Computed properties of Mn3FePd3Ni (Imm2)

The starting structure is that of MnPd (Pm-3m), with 1/4 of the Mn replaced by Fe and 1/4 of the Pd replaced by Ni in one ordered arrangement.

PBEsol: plane-wave DFT, gave the structure
PET-OMat-S: machine-learned potential, relaxed for itself
r2SCAN: meta-GGA DFT, at the PBEsol geometry

Computing times, on virtual CPUs of a shared Intel Xeon (Granite Rapids) server
Method | k-points | One run
PBEsol | 9×9×9 | 2.2 min on 8 CPUs
r2SCAN | 9×9×9 | 4.3 min on 4 CPUs
PET-OMat-S | n/a | under 1 s on 1 CPU
One run is the wall time to compute the 8-atom cell from scratch, at fixed geometry with those k-points, plus any analysis of its bands, orbitals and charges, which differs between methods.

The density of states is a broadened average over interpolated bands, and can be 20% or more from the value at the Fermi level itself. The formation energy's elemental references include antiferromagnetic fcc Mn. Bulk Mn3FePd3Ni was computed with parallel spins. At its relaxed geometry under PBEsol, the lower of two antiparallel starts ends about 130 meV per magnetic atom lower, so the moment, gap and stability given are not the ground state's.

Orthorhombic, Imm2 (No. 44), with a = 3.925 Å, b = 3.926 Å, c = 13.974 Å
Mn 2a (0, 0, 0.4963), 2a (0, 0, 0.7532), 2a (0, 0, 0.2546)
Fe 2a (0, 0, 0.9954)
Ni 2b (1/2, 0, 0.3771)
Pd 2b (1/2, 0, 0.1239), 2b (0, 1/2, 0.1237), 2b (0, 1/2, 0.3758)

At 0 K, PET-OMat-S finds no imaginary vibration in a supercell of 32 atoms.

Property | PBEsol | PET-OMat-S | r2SCAN
Formation energy (eV/atom) | 0.018 | −0.098 | n/a
Spin moment per atom (μB) | 2.01 | n/a | 2.14
Volume per atom (Å³) | 13.46 | 14.12 | n/a
Bulk modulus (GPa) | n/a | 130 | n/a
Density of states at E_F (states/eV per atom) | 0.82 | n/a | 0.48

It has no band gap in PBEsol, and the states at the Fermi level are mainly Mn d and Fe d.